Crystal record: W3TaS2Se4Te2 (P3m1)

This crystal was built from W3MoS2Se4Te2 (P3m1) by replacing Mo by Ta.

How was it computed?
We optimised the atoms and lattice with plane-wave r2SCAN+D3(BJ) in VASP, keeping the symmetry. We then ran the hybrid HSE06+D3(BJ) (VASP) and HLE17 (VASP) on the result. For comparison we relaxed it with rev-vdW-DF2 (VASP).

Computing times, on virtual CPUs of a shared Intel Xeon server
Method | k-points | One run
r2SCAN+D3(BJ) (VASP) | 10×10×1 | not given
r2SCAN+D3(BJ) (GPAW) | 10×10×1 | 2.7 min on 8 CPUs
rev-vdW-DF2 (VASP) | 10×10×1 | not given
r2SCAN (GPAW) | 10×10×1 | 6.1 min on 2 CPUs
HLE17 (VASP) | 10×10×1 | not given
HSE06+D3(BJ) (VASP) | 10×10×1 | not given
One run is the wall time to compute the 12-atom cell from scratch, at fixed geometry with those k-points, plus any analysis of its bands, orbitals and charges, which differs between methods. HSE06+D3(BJ) (VASP) takes its exact exchange from every second k-point along each axis.

The formation energy's elemental references include the S8 molecule. HSE06+D3(BJ) tends to make a metal's bands too wide and its moments too large, so a GGA is often nearer to measurement. HLE17 is the meta-GGA TPSS with its exchange raised by a quarter and its correlation halved, for band gaps. The density of states is a broadened average over interpolated bands, and can be 20% or more from the value at the Fermi level itself.

Where are the atoms?
data_W3TaS2Se4Te2
_symmetry_space_group_name_H-M 'P3m1'
_symmetry_Int_Tables_number 156
_cell_length_a 3.353
_cell_length_b 3.353
_cell_length_c 26.285
_cell_angle_alpha 90
_cell_angle_beta 90
_cell_angle_gamma 120
loop_
_atom_site_label
_atom_site_fract_x
_atom_site_fract_y
_atom_site_fract_z
S1 0.3333 0.6667 0.0298
S2 0.3333 0.6667 0.9155
Se1 0 0 0.1481
Se2 0 0 0.2768
Se3 0 0 0.6712
Se4 0 0 0.7965
Ta1 0.3333 0.6667 0.2125
Te1 0.3333 0.6667 0.401
Te2 0.3333 0.6667 0.544
W1 0 0 0.9726
W2 0 0 0.4726
W3 0.3333 0.6667 0.7339

What does the calculation predict?
Method | Formation energy (eV/atom) | Volume per atom (Å³) | Density of states within 0.4 eV of E_F (states/eV per atom)
r2SCAN+D3(BJ) | −0.600 | 21.33 | 0.29
HSE06+D3(BJ) | n/a | n/a | 0.23
rev-vdW-DF2 | −0.548 | 21.34 | 0.29
HLE17 | n/a | n/a | 0.33

It has no band gap in r2SCAN+D3(BJ). It has none in HSE06+D3(BJ) either.